Relaxed structures: CdAl2S4

In CdAl2S4, every Al atom was replaced by Sc, Ga or In. Each began in the structure of CdAl2S4, and the atoms and the lattice relaxed within its symmetry.

CdAl2S4 (Fd-3m), relaxed in PBEsol+D3 (GPAW):
{"group": "Fd-3m", "origin": 2, "cell": {"a": 10.173}, "sites": [["Al", "16c", 0, 0, 0], ["Cd", "8b", 0.125, 0.125, 0.625], ["S", "32e", 0.0137, 0.0137, 0.2363]]}

CdAl2S4 (Fd-3m), relaxed in LDA (CP2K):
{"group": "Fd-3m", "origin": 2, "cell": {"a": 10.187}, "sites": [["Al", "16c", 0, 0, 0], ["Cd", "8b", 0.125, 0.125, 0.625], ["S", "32e", 0.0144, 0.0144, 0.2356]]}

CdGa2S4 (Fd-3m), relaxed in PBEsol (VASP):
{"group": "Fd-3m", "origin": 2, "cell": {"a": 10.366}, "sites": [["Cd", "8b", 0.125, 0.125, 0.625], ["Ga", "16c", 0, 0, 0], ["S", "32e", 0.0134, 0.0134, 0.2366]]}

CdGa2S4 (Fd-3m), relaxed in PBEsol+D3 (GPAW):
{"group": "Fd-3m", "origin": 2, "cell": {"a": 10.296}, "sites": [["Cd", "8b", 0.125, 0.125, 0.625], ["Ga", "16c", 0, 0, 0], ["S", "32e", 0.0126, 0.0126, 0.2374]]}

CdGa2S4 (Fd-3m), relaxed in LDA (CP2K):
{"group": "Fd-3m", "origin": 2, "cell": {"a": 10.304}, "sites": [["Cd", "8b", 0.125, 0.125, 0.625], ["Ga", "16c", 0, 0, 0], ["S", "32e", 0.0135, 0.0135, 0.2365]]}

CdGa2S4 (Fd-3m), held on the lattice of CdAl2S4, relaxed in PBEsol (VASP):
{"group": "Fd-3m", "origin": 2, "cell": {"a": 10.253}, "sites": [["Cd", "8b", 0.125, 0.125, 0.625], ["Ga", "16c", 0, 0, 0], ["S", "32e", 0.0131, 0.0131, 0.2369]]}

CdGa2S4 (Fd-3m), held on the lattice of CdAl2S4, relaxed in LDA (CP2K):
{"group": "Fd-3m", "origin": 2, "cell": {"a": 10.187}, "sites": [["Cd", "8b", 0.125, 0.125, 0.625], ["Ga", "16c", 0, 0, 0], ["S", "32e", 0.0132, 0.0132, 0.2368]]}
